Relaxed structures: Li2SrPH

In Li2SrPH, every Sr atom was replaced by Ca, Ba or Pb. Each began in the structure of Li2SrPH, and the atoms and the lattice relaxed within its symmetry.

Li2SrPH (Cmcm), relaxed in r2SCAN (VASP):
{"group": "Cmcm", "cell": {"a": 4.119, "b": 10.954, "c": 7.159}, "sites": [["H", "4a", 0, 0, 0], ["Li", "8f", 0, 0.1706, 0.5633], ["P", "4c", 0, 0.2829, 0.25], ["Sr", "4c", 0, 0.4364, 0.75]]}

Li2CaPH (Cmcm), relaxed in PBEsol (VASP):
{"group": "Cmcm", "cell": {"a": 3.945, "b": 10.325, "c": 7.144}, "sites": [["Ca", "4c", 0, 0.4398, 0.75], ["H", "4a", 0, 0, 0], ["Li", "8f", 0, 0.1691, 0.5621], ["P", "4c", 0, 0.2776, 0.25]]}

Li2BaPH (Cmcm), relaxed in PBEsol (VASP):
{"group": "Cmcm", "cell": {"a": 4.252, "b": 11.387, "c": 7.056}, "sites": [["Ba", "4c", 0, 0.4338, 0.75], ["H", "4a", 0, 0, 0], ["Li", "8f", 0, 0.1701, 0.5637], ["P", "4c", 0, 0.287, 0.25]]}

Li2PbPH (Cmcm), unstable to distortion according to a learned potential, relaxed in PBEsol (VASP):
{"group": "Cmcm", "cell": {"a": 4.026, "b": 10.601, "c": 7.167}, "sites": [["H", "4a", 0, 0, 0], ["Li", "8f", 0, 0.167, 0.5579], ["P", "4c", 0, 0.2817, 0.25], ["Pb", "4c", 0, 0.4474, 0.75]]}

Li2CaPH (Cmcm), held on the lattice of Li2SrPH, relaxed in r2SCAN (VASP):
{"group": "Cmcm", "cell": {"a": 4.122, "b": 10.954, "c": 7.158}, "sites": [["Ca", "4c", 0, 0.4365, 0.75], ["H", "4a", 0, 0, 0], ["Li", "8f", 0, 0.1701, 0.5619], ["P", "4c", 0, 0.2818, 0.25]]}

Li2CaPH (Cmcm), held on the lattice of Li2SrPH, relaxed in PBEsol (VASP):
{"group": "Cmcm", "cell": {"a": 4.093, "b": 10.858, "c": 7.095}, "sites": [["Ca", "4c", 0, 0.4367, 0.75], ["H", "4a", 0, 0, 0], ["Li", "8f", 0, 0.1692, 0.5621], ["P", "4c", 0, 0.2821, 0.25]]}
